Crystal record: CoNi2Cu (P4mm)

The starting structure is that of Co (Fm-3m), with 1/2 of the Co replaced by Ni and 1/4 of the Co replaced by Cu in one ordered arrangement.

We optimised the atoms and lattice with plane-wave PBE in VASP, keeping the symmetry. For comparison we relaxed it with the machine-learned potential PET-OMat-S.

Computing times, on virtual CPUs of a shared server
Method | k-points | One run
PBE (VASP) | 14×14×5 | 96 s on 2 CPUs
PET-OMat-S | n/a | under 1 s on 1 CPU
One run is the wall time to compute the 4-atom cell from scratch, at fixed geometry with those k-points, plus any analysis of its bands, orbitals and charges, which differs between methods.

The density of states is a broadened average over interpolated bands, and can be 20% or more from the value at the Fermi level itself. The Fermi velocity is from interpolated bands, which at times puts it 10 to 20% too low. Bulk CoNi2Cu was computed with parallel spins. At its relaxed geometry under PBE, the lower of two antiparallel starts ends within 15 meV per magnetic atom, so the true order is left open.

The crystal is tetragonal (P4mm). Its primitive cell in POSCAR format:
CoNi2Cu
1.0
2.4931 0 0
0 2.4931 0
0 0 7.1696
Co Ni Cu
1 2 1
Direct
0.5 0.5 0.7584
0 0 0.9987
0.5 0.5 0.2444
0 0 0.4985

Formation energy (eV/atom): PBE gives 0.050, PET-OMat-S gives 0.048
Spin moment per atom (μB): PBE gives 0.68
Volume per atom (Å³): PBE gives 11.14, PET-OMat-S gives 11.03
Bulk modulus (GPa): PET-OMat-S gives 184
Density of states at E_F (states/eV per atom): PBE gives 1.10
Highest phonon at Γ (cm⁻¹): PBE gives 278, PET-OMat-S gives 283
Mean Fermi velocity (10⁵ m/s): PBE gives 2.6

It has no band gap in PBE, and the states at the Fermi level are mainly Ni d and Co d.

At 0 K, PBE finds no imaginary vibration at the zone centre. In PBE it is unstable against its elements.